Relaxed structures: Hf2Cu

One point defect at a time was put into Hf2Cu: Cu vacancy; Hf-on-Cu antisite; O interstitial. The perfect cell has 27 atoms. Its lattice was held, and the atoms relaxed.

Hf2Cu (I4/mmm), relaxed in r2SCAN (VASP):
{"group": "I4/mmm", "cell": {"a": 3.15, "c": 11.154}, "sites": [["Cu", "2a", 0, 0, 0], ["Hf", "4e", 0, 0, 0.3441]]}

A neutral Cu vacancy in Hf2Cu (I4/mmm), 27-atom cell, relaxed in r2SCAN (VASP):
{"group": "I4/mmm", "cell": {"a": 9.451, "c": 11.154}, "sites": [["Cu", "8h", 0.1669, 0.1669, 0.5], ["Cu", "8i", 0, 0.3449, 0], ["Hf", "4e", 0, 0, 0.3429], ["Hf", "16m", 0.1653, 0.1653, 0.1537], ["Hf", "16n", 0, 0.3319, 0.3424]]}

A neutral Cu vacancy in Hf2Cu (I4/mmm), 27-atom cell, relaxed in PBEsol (Quantum ESPRESSO):
{"group": "I4/mmm", "cell": {"a": 9.406, "c": 11.004}, "sites": [["Cu", "8h", 0.166, 0.166, 0.5], ["Cu", "8i", 0, 0.345, 0], ["Hf", "4e", 0, 0, 0.3428], ["Hf", "16m", 0.1652, 0.1652, 0.1524], ["Hf", "16n", 0, 0.3315, 0.3425]]}

A neutral Hf-on-Cu antisite in Hf2Cu (I4/mmm), 27-atom cell, relaxed in r2SCAN (VASP):
{"group": "I4/mmm", "cell": {"a": 9.451, "c": 11.154}, "sites": [["Cu", "8h", 0.1609, 0.1609, 0.5], ["Cu", "8i", 0, 0.3317, 0], ["Hf", "2a", 0, 0, 0], ["Hf", "4e", 0, 0, 0.3379], ["Hf", "16m", 0.1698, 0.1698, 0.1577], ["Hf", "16n", 0, 0.3345, 0.3449]]}

A neutral Hf-on-Cu antisite in Hf2Cu (I4/mmm), 27-atom cell, relaxed in PBEsol (Quantum ESPRESSO):
{"group": "I4/mmm", "cell": {"a": 9.406, "c": 11.004}, "sites": [["Cu", "8h", 0.1608, 0.1608, 0.5], ["Cu", "8i", 0, 0.3321, 0], ["Hf", "2a", 0, 0, 0], ["Hf", "4e", 0, 0, 0.338], ["Hf", "16m", 0.1701, 0.1701, 0.1568], ["Hf", "16n", 0, 0.3345, 0.345]]}

A neutral O interstitial in Hf2Cu (I4/mmm), 27-atom cell, relaxed in r2SCAN (VASP):
{"group": "I-4m2", "cell": {"a": 9.451, "c": 11.154}, "sites": [["Cu", "2c", 0, 0.5, 0.25], ["Cu", "8h", 0.1659, 0.3341, 0.75], ["Cu", "8i", 0, 0.1683, 0.2476], ["Hf", "4f", 0, 0.5, 0.5947], ["Hf", "8i", 0, 0.1664, 0.9065], ["Hf", "8i", 0, 0.1765, 0.5989], ["Hf", "16j", 0.1657, 0.3322, 0.094], ["O", "2b", 0, 0, 0.5]]}

A neutral O interstitial in Hf2Cu (I4/mmm), 27-atom cell, relaxed in PBEsol (Quantum ESPRESSO):
{"group": "I-4m2", "cell": {"a": 9.406, "c": 11.004}, "sites": [["Cu", "2c", 0, 0.5, 0.25], ["Cu", "8h", 0.1671, 0.3329, 0.75], ["Cu", "8i", 0, 0.1681, 0.2477], ["Hf", "4f", 0, 0.5, 0.5958], ["Hf", "8i", 0, 0.1663, 0.9061], ["Hf", "8i", 0, 0.1775, 0.5998], ["Hf", "16j", 0.1656, 0.3325, 0.0942], ["O", "2b", 0, 0, 0.5]]}
